Trigonal Ni3Ir2Co5 from first principles

Ni3Ir2Co5 was built from Ru3Ir2Co5 (P3m1; itself made from Ru by substitution) by replacing Ru by Ni.

VASP relaxed the cell in PBEsol, with PBE PAW potentials (Co, Ni, Ir), a 450 eV cutoff, Gaussian smearing of 0.1 eV. That geometry also served for r2SCAN (Quantum ESPRESSO) and v2-sregTM (VASP). A copy was also relaxed with the machine-learned potential PET-OMat-S.

Computing times, on virtual CPUs of a shared Intel Xeon server
Method | k-points | One run
PBEsol (VASP) | 13×13×2 | not given
r2SCAN (Quantum ESPRESSO) | 13×13×2 | 6.8 min on 16 CPUs
v2-sregTM (VASP) | 13×13×2 | not given
PET-OMat-S | n/a | under 1 s on 1 CPU
One run is the wall time to compute the 10-atom cell from scratch, at fixed geometry with those k-points, plus any analysis of its bands, orbitals and charges, which differs between methods.

v2-sregTM is a simplified and regularised form of Tao and Mo's meta-GGA. The density of states is a broadened average over interpolated bands, and can be 20% or more from the value at the Fermi level itself. The spins were started parallel, and another order may lie lower.

Property | Method and value
Formation energy (eV/atom) | PBEsol gives 0.079, PET-OMat-S gives 0.054
Spin moment per atom (μB) | PBEsol gives 1.07, r2SCAN gives 1.29, v2-sregTM gives 1.15
Volume per atom (Å³) | PBEsol gives 11.43, PET-OMat-S gives 11.87
Bulk modulus (GPa) | PET-OMat-S gives 210
Density of states at E_F (states/eV per atom) | PBEsol gives 1.29, r2SCAN gives 0.87, v2-sregTM gives 1.09

It has no band gap in PBEsol, and the states at the Fermi level are mainly Co d, Ni d and Ir d.

At 0 K, PET-OMat-S finds no imaginary vibration at the zone centre. In PBEsol it is unstable against its elements.

The crystal is trigonal (P3m1). Its primitive cell in POSCAR format:
Ni3Ir2Co5
1.0
2.5667 0 0
-1.2834 2.2228 0
0 0 20.0356
Co Ni Ir
5 3 2
Direct
0.3333 0.6667 0.0468
0.6667 0.3333 0.1428
0.6667 0.3333 0.3538
0.3333 0.6667 0.4486
0.6667 0.3333 0.9508
0.6667 0.3333 0.5457
0.6667 0.3333 0.7568
0.3333 0.6667 0.8549
0.3333 0.6667 0.2478
0.3333 0.6667 0.6519